Relaxed structures: Ti4Ni4In2BiSb

Biaxial strain was applied to Ti4Ni4In2BiSb in the (001) plane. Positive strain is tensile. The atoms and the rest of the lattice relaxed, so that the only stress is the imposed one.

Ti4Ni4In2BiSb (I-4), relaxed in SOGGA11 (VASP):
{"group": "I-4", "cell": {"a": 6.07, "c": 12.163}, "sites": [["Bi", "2d", 0, 0.5, 0.75], ["In", "2a", 0, 0, 0], ["In", "2c", 0, 0.5, 0.25], ["Ni", "8g", 0.2445, 0.7545, 0.6232], ["Sb", "2b", 0, 0, 0.5], ["Ti", "4e", 0, 0, 0.2464], ["Ti", "4f", 0, 0.5, 0.0051]]}

Ti4Ni4In2BiSb (I-4), relaxed in r2SCAN+SOC (our DFT code):
{"group": "I-4", "cell": {"a": 5.934, "c": 11.893}, "sites": [["Bi", "2d", 0, 0.5, 0.75], ["In", "2a", 0, 0, 0], ["In", "2c", 0, 0.5, 0.25], ["Ni", "8g", 0.2445, 0.2455, 0.3772], ["Sb", "2b", 0, 0, 0.5], ["Ti", "4e", 0, 0, 0.2459], ["Ti", "4f", 0, 0.5, 0.006]]}

Ti4Ni4In2BiSb (I-4), relaxed in HSEsol (our DFT code):
{"group": "I-4", "cell": {"a": 5.858, "c": 11.74}, "sites": [["Bi", "2d", 0, 0.5, 0.75], ["In", "2a", 0, 0, 0], ["In", "2c", 0, 0.5, 0.25], ["Ni", "8g", 0.2443, 0.7552, 0.6229], ["Sb", "2b", 0, 0, 0.5], ["Ti", "4e", 0, 0, 0.2462], ["Ti", "4f", 0, 0.5, 0.0056]]}

Ti4Ni4In2BiSb (I-4), relaxed in LDA (CP2K):
{"group": "I-4", "cell": {"a": 5.845, "c": 11.709}, "sites": [["Bi", "2d", 0, 0.5, 0.75], ["In", "2a", 0, 0, 0], ["In", "2c", 0, 0.5, 0.25], ["Ni", "8g", 0.2447, 0.2468, 0.3772], ["Sb", "2b", 0, 0, 0.5], ["Ti", "4e", 0, 0, 0.2461], ["Ti", "4f", 0, 0.5, 0.0058]]}

Ti4Ni4In2BiSb (I-4), -0.5% biaxial strain in the (001) plane, relaxed in HSE06 (our DFT code):
{"group": "I-4", "cell": {"a": 5.883, "c": 11.896}, "sites": [["Bi", "2d", 0, 0.5, 0.75], ["In", "2a", 0, 0, 0], ["In", "2c", 0, 0.5, 0.25], ["Ni", "8g", 0.2443, 0.7553, 0.6229], ["Sb", "2b", 0, 0, 0.5], ["Ti", "4e", 0, 0, 0.246], ["Ti", "4f", 0, 0.5, 0.0059]]}

Ti4Ni4In2BiSb (I-4), -0.5% biaxial strain in the (001) plane, relaxed in PBEsol (our DFT code):
{"group": "I-4", "cell": {"a": 5.87, "c": 11.862}, "sites": [["Bi", "2d", 0, 0.5, 0.75], ["In", "2a", 0, 0, 0], ["In", "2c", 0, 0.5, 0.25], ["Ni", "8g", 0.2447, 0.2454, 0.3772], ["Sb", "2b", 0, 0, 0.5], ["Ti", "4e", 0, 0, 0.2461], ["Ti", "4f", 0, 0.5, 0.0056]]}

Ti4Ni4In2BiSb (I-4), -0.5% biaxial strain in the (001) plane, relaxed in r2SCAN (our DFT code):
{"group": "I-4", "cell": {"a": 5.906, "c": 11.937}, "sites": [["Bi", "2d", 0, 0.5, 0.75], ["In", "2a", 0, 0, 0], ["In", "2c", 0, 0.5, 0.25], ["Ni", "8g", 0.2446, 0.2453, 0.3772], ["Sb", "2b", 0, 0, 0.5], ["Ti", "4e", 0, 0, 0.2458], ["Ti", "4f", 0, 0.5, 0.006]]}

Ti4Ni4In2BiSb (I-4), -0.5% biaxial strain in the (001) plane, relaxed in SOGGA11 (VASP):
{"group": "I-4", "cell": {"a": 6.039, "c": 12.208}, "sites": [["Bi", "2d", 0, 0.5, 0.75], ["In", "2a", 0, 0, 0], ["In", "2c", 0, 0.5, 0.25], ["Ni", "8g", 0.2445, 0.7545, 0.6232], ["Sb", "2b", 0, 0, 0.5], ["Ti", "4e", 0, 0, 0.2462], ["Ti", "4f", 0, 0.5, 0.0053]]}

Ti4Ni4In2BiSb (I-4), -0.5% biaxial strain in the (001) plane, relaxed in r2SCAN+SOC (our DFT code):
{"group": "I-4", "cell": {"a": 5.904, "c": 11.935}, "sites": [["Bi", "2d", 0, 0.5, 0.75], ["In", "2a", 0, 0, 0], ["In", "2c", 0, 0.5, 0.25], ["Ni", "8g", 0.2445, 0.2454, 0.3772], ["Sb", "2b", 0, 0, 0.5], ["Ti", "4e", 0, 0, 0.2458], ["Ti", "4f", 0, 0.5, 0.0061]]}

Ti4Ni4In2BiSb (I-4), -0.5% biaxial strain in the (001) plane, relaxed in HSEsol (our DFT code):
{"group": "I-4", "cell": {"a": 5.829, "c": 11.783}, "sites": [["Bi", "2d", 0, 0.5, 0.75], ["In", "2a", 0, 0, 0], ["In", "2c", 0, 0.5, 0.25], ["Ni", "8g", 0.2443, 0.7552, 0.6229], ["Sb", "2b", 0, 0, 0.5], ["Ti", "4e", 0, 0, 0.2461], ["Ti", "4f", 0, 0.5, 0.0058]]}

Ti4Ni4In2BiSb (I-4), -1% biaxial strain in the (001) plane, relaxed in HSE06 (our DFT code):
{"group": "I-4", "cell": {"a": 5.854, "c": 11.942}, "sites": [["Bi", "2d", 0, 0.5, 0.75], ["In", "2a", 0, 0, 0], ["In", "2c", 0, 0.5, 0.25], ["Ni", "8g", 0.2442, 0.7552, 0.6229], ["Sb", "2b", 0, 0, 0.5], ["Ti", "4e", 0, 0, 0.2458], ["Ti", "4f", 0, 0.5, 0.0061]]}

Ti4Ni4In2BiSb (I-4), -1% biaxial strain in the (001) plane, relaxed in PBEsol (our DFT code):
{"group": "I-4", "cell": {"a": 5.84, "c": 11.907}, "sites": [["Bi", "2d", 0, 0.5, 0.75], ["In", "2a", 0, 0, 0], ["In", "2c", 0, 0.5, 0.25], ["Ni", "8g", 0.2447, 0.2454, 0.3772], ["Sb", "2b", 0, 0, 0.5], ["Ti", "4e", 0, 0, 0.2459], ["Ti", "4f", 0, 0.5, 0.0057]]}

Ti4Ni4In2BiSb (I-4), -1% biaxial strain in the (001) plane, relaxed in r2SCAN (our DFT code):
{"group": "I-4", "cell": {"a": 5.876, "c": 11.981}, "sites": [["Bi", "2d", 0, 0.5, 0.75], ["In", "2a", 0, 0, 0], ["In", "2c", 0, 0.5, 0.25], ["Ni", "8g", 0.2446, 0.2453, 0.3772], ["Sb", "2b", 0, 0, 0.5], ["Ti", "4e", 0, 0, 0.2456], ["Ti", "4f", 0, 0.5, 0.0061]]}

Ti4Ni4In2BiSb (I-4), -1% biaxial strain in the (001) plane, relaxed in SOGGA11 (VASP):
{"group": "I-4", "cell": {"a": 6.009, "c": 12.253}, "sites": [["Bi", "2d", 0, 0.5, 0.75], ["In", "2a", 0, 0, 0], ["In", "2c", 0, 0.5, 0.25], ["Ni", "8g", 0.2444, 0.7545, 0.6232], ["Sb", "2b", 0, 0, 0.5], ["Ti", "4e", 0, 0, 0.246], ["Ti", "4f", 0, 0.5, 0.0054]]}

Ti4Ni4In2BiSb (I-4), -1% biaxial strain in the (001) plane, relaxed in r2SCAN+SOC (our DFT code):
{"group": "I-4", "cell": {"a": 5.874, "c": 11.98}, "sites": [["Bi", "2d", 0, 0.5, 0.75], ["In", "2a", 0, 0, 0], ["In", "2c", 0, 0.5, 0.25], ["Ni", "8g", 0.2446, 0.2454, 0.3772], ["Sb", "2b", 0, 0, 0.5], ["Ti", "4e", 0, 0, 0.2456], ["Ti", "4f", 0, 0.5, 0.0062]]}

Ti4Ni4In2BiSb (I-4), -1% biaxial strain in the (001) plane, relaxed in HSEsol (our DFT code):
{"group": "I-4", "cell": {"a": 5.8, "c": 11.829}, "sites": [["Bi", "2d", 0, 0.5, 0.75], ["In", "2a", 0, 0, 0], ["In", "2c", 0, 0.5, 0.25], ["Ni", "8g", 0.2443, 0.7551, 0.6229], ["Sb", "2b", 0, 0, 0.5], ["Ti", "4e", 0, 0, 0.2459], ["Ti", "4f", 0, 0.5, 0.0059]]}

Ti4Ni4In2BiSb (I-4), -1.5% biaxial strain in the (001) plane, relaxed in HSE06 (our DFT code):
{"group": "I-4", "cell": {"a": 5.824, "c": 11.99}, "sites": [["Bi", "2d", 0, 0.5, 0.75], ["In", "2a", 0, 0, 0], ["In", "2c", 0, 0.5, 0.25], ["Ni", "8g", 0.2442, 0.7552, 0.6229], ["Sb", "2b", 0, 0, 0.5], ["Ti", "4e", 0, 0, 0.2456], ["Ti", "4f", 0, 0.5, 0.0062]]}

Ti4Ni4In2BiSb (I-4), -1.5% biaxial strain in the (001) plane, relaxed in PBEsol (our DFT code):
{"group": "I-4", "cell": {"a": 5.811, "c": 11.954}, "sites": [["Bi", "2d", 0, 0.5, 0.75], ["In", "2a", 0, 0, 0], ["In", "2c", 0, 0.5, 0.25], ["Ni", "8g", 0.2448, 0.2454, 0.3771], ["Sb", "2b", 0, 0, 0.5], ["Ti", "4e", 0, 0, 0.2458], ["Ti", "4f", 0, 0.5, 0.0058]]}

Ti4Ni4In2BiSb (I-4), -1.5% biaxial strain in the (001) plane, relaxed in r2SCAN (our DFT code):
{"group": "I-4", "cell": {"a": 5.847, "c": 12.026}, "sites": [["Bi", "2d", 0, 0.5, 0.75], ["In", "2a", 0, 0, 0], ["In", "2c", 0, 0.5, 0.25], ["Ni", "8g", 0.2447, 0.2453, 0.3771], ["Sb", "2b", 0, 0, 0.5], ["Ti", "4e", 0, 0, 0.2454], ["Ti", "4f", 0, 0.5, 0.0062]]}

Ti4Ni4In2BiSb (I-4), -1.5% biaxial strain in the (001) plane, relaxed in SOGGA11 (VASP):
{"group": "I-4", "cell": {"a": 5.978, "c": 12.299}, "sites": [["Bi", "2d", 0, 0.5, 0.75], ["In", "2a", 0, 0, 0], ["In", "2c", 0, 0.5, 0.25], ["Ni", "8g", 0.2444, 0.7544, 0.6232], ["Sb", "2b", 0, 0, 0.5], ["Ti", "4e", 0, 0, 0.2459], ["Ti", "4f", 0, 0.5, 0.0055]]}

Ti4Ni4In2BiSb (I-4), -1.5% biaxial strain in the (001) plane, relaxed in r2SCAN+SOC (our DFT code):
{"group": "I-4", "cell": {"a": 5.845, "c": 12.026}, "sites": [["Bi", "2d", 0, 0.5, 0.75], ["In", "2a", 0, 0, 0], ["In", "2c", 0, 0.5, 0.25], ["Ni", "8g", 0.2446, 0.2454, 0.3772], ["Sb", "2b", 0, 0, 0.5], ["Ti", "4e", 0, 0, 0.2454], ["Ti", "4f", 0, 0.5, 0.0063]]}

Ti4Ni4In2BiSb (I-4), -1.5% biaxial strain in the (001) plane, relaxed in HSEsol (our DFT code):
{"group": "I-4", "cell": {"a": 5.771, "c": 11.877}, "sites": [["Bi", "2d", 0, 0.5, 0.75], ["In", "2a", 0, 0, 0], ["In", "2c", 0, 0.5, 0.25], ["Ni", "8g", 0.2443, 0.7551, 0.623], ["Sb", "2b", 0, 0, 0.5], ["Ti", "4e", 0, 0, 0.2457], ["Ti", "4f", 0, 0.5, 0.006]]}

Ti4Ni4In2BiSb (I-4), -1.5% biaxial strain in the (001) plane, relaxed in LDA (CP2K):
{"group": "I-4", "cell": {"a": 5.758, "c": 11.85}, "sites": [["Bi", "2d", 0, 0.5, 0.75], ["In", "2a", 0, 0, 0], ["In", "2c", 0, 0.5, 0.25], ["Ni", "8g", 0.2448, 0.2467, 0.3771], ["Sb", "2b", 0, 0, 0.5], ["Ti", "4e", 0, 0, 0.2456], ["Ti", "4f", 0, 0.5, 0.006]]}

Ti4Ni4In2BiSb (I-4), -1.5% biaxial strain in the (001) plane, other dimensions held, relaxed in HSE06 (our DFT code):
{"group": "I-4", "cell": {"a": 5.824, "c": 11.852}, "sites": [["Bi", "2d", 0, 0.5, 0.75], ["In", "2a", 0, 0, 0], ["In", "2c", 0, 0.5, 0.25], ["Ni", "8g", 0.2443, 0.7551, 0.6229], ["Sb", "2b", 0, 0, 0.5], ["Ti", "4e", 0, 0, 0.2459], ["Ti", "4f", 0, 0.5, 0.0058]]}

Ti4Ni4In2BiSb (I-4), -1.5% biaxial strain in the (001) plane, other dimensions held, relaxed in PBEsol (our DFT code):
{"group": "I-4", "cell": {"a": 5.811, "c": 11.818}, "sites": [["Bi", "2d", 0, 0.5, 0.75], ["In", "2a", 0, 0, 0], ["In", "2c", 0, 0.5, 0.25], ["Ni", "8g", 0.2448, 0.2454, 0.3771], ["Sb", "2b", 0, 0, 0.5], ["Ti", "4e", 0, 0, 0.246], ["Ti", "4f", 0, 0.5, 0.0055]]}

Ti4Ni4In2BiSb (I-4), -1.5% biaxial strain in the (001) plane, other dimensions held, relaxed in r2SCAN (our DFT code):
{"group": "I-4", "cell": {"a": 5.847, "c": 11.895}, "sites": [["Bi", "2d", 0, 0.5, 0.75], ["In", "2a", 0, 0, 0], ["In", "2c", 0, 0.5, 0.25], ["Ni", "8g", 0.2448, 0.2453, 0.3771], ["Sb", "2b", 0, 0, 0.5], ["Ti", "4e", 0, 0, 0.2457], ["Ti", "4f", 0, 0.5, 0.0059]]}

Ti4Ni4In2BiSb (I-4), -1.5% biaxial strain in the (001) plane, other dimensions held, relaxed in SOGGA11 (VASP):
{"group": "I-4", "cell": {"a": 5.978, "c": 12.162}, "sites": [["Bi", "2d", 0, 0.5, 0.75], ["In", "2a", 0, 0, 0], ["In", "2c", 0, 0.5, 0.25], ["Ni", "8g", 0.2444, 0.7544, 0.6232], ["Sb", "2b", 0, 0, 0.5], ["Ti", "4e", 0, 0, 0.2461], ["Ti", "4f", 0, 0.5, 0.0052]]}

Ti4Ni4In2BiSb (I-4), -1.5% biaxial strain in the (001) plane, other dimensions held, relaxed in r2SCAN+SOC (our DFT code):
{"group": "I-4", "cell": {"a": 5.845, "c": 11.893}, "sites": [["Bi", "2d", 0, 0.5, 0.75], ["In", "2a", 0, 0, 0], ["In", "2c", 0, 0.5, 0.25], ["Ni", "8g", 0.2447, 0.2454, 0.3771], ["Sb", "2b", 0, 0, 0.5], ["Ti", "4e", 0, 0, 0.2457], ["Ti", "4f", 0, 0.5, 0.0059]]}

Ti4Ni4In2BiSb (I-4), -1.5% biaxial strain in the (001) plane, other dimensions held, relaxed in HSEsol (our DFT code):
{"group": "I-4", "cell": {"a": 5.771, "c": 11.74}, "sites": [["Bi", "2d", 0, 0.5, 0.75], ["In", "2a", 0, 0, 0], ["In", "2c", 0, 0.5, 0.25], ["Ni", "8g", 0.2443, 0.755, 0.623], ["Sb", "2b", 0, 0, 0.5], ["Ti", "4e", 0, 0, 0.246], ["Ti", "4f", 0, 0.5, 0.0056]]}
